Relaxed structures: RhO2

In RhO2, one Rh atom in 8 was replaced by Al, In or Sb. All runs used one cell of 24 atoms, in which the atoms and the lattice relaxed.

Al substituting for Rh in RhO2 (P42/mnm), 1 in 8, relaxed in r2SCAN (VASP):
{"group": "Immm", "cell": {"a": 6.317, "b": 6.334, "c": 12.23}, "sites": [["Al", "2a", 0, 0, 0], ["O", "4g", 0, 0.3001, 0], ["O", "4h", 0, 0.3062, 0.5], ["O", "8l", 0, 0.3059, 0.2492], ["O", "8m", 0.1908, 0, 0.1197], ["O", "8m", 0.1943, 0, 0.3745], ["Rh", "2c", 0, 0, 0.5], ["Rh", "4i", 0, 0, 0.2463], ["Rh", "4j", 0, 0.5, 0.1231], ["Rh", "4j", 0, 0.5, 0.3748]]}

Al substituting for Rh in RhO2 (P42/mnm), 1 in 8, relaxed in PBE (Quantum ESPRESSO):
{"group": "Immm", "cell": {"a": 6.369, "b": 6.389, "c": 12.306}, "sites": [["Al", "2a", 0, 0, 0], ["O", "4g", 0, 0.301, 0], ["O", "4h", 0, 0.3064, 0.5], ["O", "8l", 0, 0.3061, 0.2493], ["O", "8m", 0.1909, 0, 0.12], ["O", "8m", 0.1942, 0, 0.3745], ["Rh", "2c", 0, 0, 0.5], ["Rh", "4i", 0, 0, 0.2465], ["Rh", "4j", 0, 0.5, 0.1232], ["Rh", "4j", 0, 0.5, 0.3747]]}

In substituting for Rh in RhO2 (P42/mnm), 1 in 8, relaxed in r2SCAN (VASP):
{"group": "Immm", "cell": {"a": 6.386, "b": 6.43, "c": 12.511}, "sites": [["In", "2a", 0, 0, 0], ["O", "4g", 0, 0.3191, 0], ["O", "4h", 0, 0.3085, 0.5], ["O", "8l", 0, 0.3068, 0.2502], ["O", "8m", 0.1948, 0, 0.3763], ["O", "8m", 0.1985, 0, 0.1338], ["Rh", "2c", 0, 0, 0.5], ["Rh", "4i", 0, 0, 0.2536], ["Rh", "4j", 0, 0.5, 0.1242], ["Rh", "4j", 0, 0.5, 0.3716]]}

In substituting for Rh in RhO2 (P42/mnm), 1 in 8, relaxed in PBE (Quantum ESPRESSO):
{"group": "Immm", "cell": {"a": 6.438, "b": 6.489, "c": 12.59}, "sites": [["In", "2a", 0, 0, 0], ["O", "4g", 0, 0.3198, 0], ["O", "4h", 0, 0.3087, 0.5], ["O", "8l", 0, 0.3071, 0.2501], ["O", "8m", 0.1945, 0, 0.3764], ["O", "8m", 0.1986, 0, 0.134], ["Rh", "2c", 0, 0, 0.5], ["Rh", "4i", 0, 0, 0.2536], ["Rh", "4j", 0, 0.5, 0.1241], ["Rh", "4j", 0, 0.5, 0.3715]]}

Sb substituting for Rh in RhO2 (P42/mnm), 1 in 8, relaxed in r2SCAN (VASP):
{"group": "Immm", "cell": {"a": 6.37, "b": 6.416, "c": 12.413}, "sites": [["O", "4e", 0.1919, 0.5, 0.5], ["O", "4f", 0.1929, 0.5, 0], ["O", "8l", 0, 0.1924, 0.1251], ["O", "8l", 0, 0.1945, 0.376], ["O", "8m", 0.1939, 0.5, 0.2483], ["Rh", "2c", 0, 0, 0.5], ["Rh", "4i", 0, 0, 0.2525], ["Rh", "4j", 0, 0.5, 0.1247], ["Rh", "4j", 0, 0.5, 0.3724], ["Sb", "2a", 0, 0, 0]]}

Sb substituting for Rh in RhO2 (P42/mnm), 1 in 8, relaxed in PBE (Quantum ESPRESSO):
{"group": "Immm", "cell": {"a": 6.43, "b": 6.467, "c": 12.498}, "sites": [["O", "4e", 0.1905, 0.5, 0.5], ["O", "4f", 0.1924, 0.5, 0], ["O", "8l", 0, 0.1929, 0.1263], ["O", "8l", 0, 0.1944, 0.376], ["O", "8m", 0.1937, 0.5, 0.2482], ["Rh", "2c", 0, 0, 0.5], ["Rh", "4i", 0, 0, 0.2527], ["Rh", "4j", 0, 0.5, 0.1248], ["Rh", "4j", 0, 0.5, 0.3723], ["Sb", "2a", 0, 0, 0]]}
